Relaxed structures: Ni3Cu2Al5

Films of Ni3Cu2Al5 with (110) faces were cut to different thicknesses. Each has the bulk's composition, and bare surfaces. The in-plane lattice was held at the bulk's, and all atoms relaxed.

The (110) surface of Ni3Cu2Al5 (P4/mmm), 4.1 Å film, relaxed in PBE (Quantum ESPRESSO):
20
Lattice="14.8831 0 0 0 4.1082 0 0 0 15.0653" pbc="T T F"
Al 1.431 0 6.479
Al 4.549 0 6.492
Al 7.442 0 6.474
Al 10.334 0 6.492
Al 13.452 0 6.479
Cu 2.984 2.054 6.458
Cu 11.899 2.054 6.458
Ni 0 2.054 6.589
Ni 5.981 2.054 6.587
Ni 8.902 2.054 6.587
Ni 0 0 8.476
Ni 5.981 0 8.479
Ni 8.902 0 8.479
Cu 2.984 0 8.607
Cu 11.899 0 8.607
Al 1.431 2.054 8.586
Al 4.549 2.054 8.574
Al 7.442 2.054 8.591
Al 10.334 2.054 8.574
Al 13.452 2.054 8.586

The (110) surface of Ni3Cu2Al5 (P4/mmm), 6.2 Å film, relaxed in PBE (Quantum ESPRESSO):
30
Lattice="14.8831 0 0 0 4.1082 0 0 0 17.1305" pbc="T T F"
Al 1.414 0 6.42
Al 4.58 0 6.436
Al 7.442 0 6.435
Al 10.303 0 6.436
Al 13.469 0 6.42
Cu 2.993 2.054 6.492
Cu 11.89 2.054 6.492
Ni 0 2.054 6.635
Ni 5.989 2.054 6.639
Ni 8.894 2.054 6.639
Ni 0 0 8.565
Cu 2.971 0 8.565
Ni 5.976 0 8.565
Ni 8.907 0 8.565
Cu 11.913 0 8.565
Al 1.448 2.054 8.565
Al 4.529 2.054 8.565
Al 7.442 2.054 8.565
Al 10.354 2.054 8.565
Al 13.435 2.054 8.565
Ni 0 2.054 10.495
Ni 5.989 2.054 10.491
Ni 8.894 2.054 10.491
Cu 2.993 2.054 10.639
Cu 11.89 2.054 10.639
Al 1.414 0 10.71
Al 4.58 0 10.694
Al 7.442 0 10.696
Al 10.303 0 10.694
Al 13.469 0 10.71

The (110) surface of Ni3Cu2Al5 (P4/mmm), 8.3 Å film, relaxed in PBE (Quantum ESPRESSO):
40
Lattice="14.8831 0 0 0 4.1082 0 0 0 19.1958" pbc="T T F"
Al 1.427 0 6.41
Al 4.561 0 6.436
Al 7.442 0 6.447
Al 10.322 0 6.436
Al 13.456 0 6.41
Cu 2.99 2.054 6.494
Cu 11.893 2.054 6.494
Ni 0 2.054 6.598
Ni 5.993 2.054 6.628
Ni 8.891 2.054 6.628
Al 1.431 2.054 8.541
Al 13.452 2.054 8.541
Ni 0 0 8.59
Cu 2.969 0 8.573
Ni 5.985 0 8.594
Ni 8.898 0 8.594
Cu 11.915 0 8.573
Al 4.539 2.054 8.552
Al 7.442 2.054 8.569
Al 10.344 2.054 8.552
Al 4.539 0 10.644
Al 7.442 0 10.627
Al 10.344 0 10.644
Ni 0 2.054 10.606
Cu 2.969 2.054 10.623
Ni 5.985 2.054 10.601
Ni 8.898 2.054 10.601
Cu 11.915 2.054 10.623
Al 1.431 0 10.655
Al 13.452 0 10.655
Ni 0 0 12.598
Ni 5.993 0 12.568
Ni 8.891 0 12.568
Cu 2.99 0 12.702
Cu 11.893 0 12.702
Al 7.442 2.054 12.749
Al 1.427 2.054 12.786
Al 4.561 2.054 12.76
Al 10.322 2.054 12.76
Al 13.456 2.054 12.786
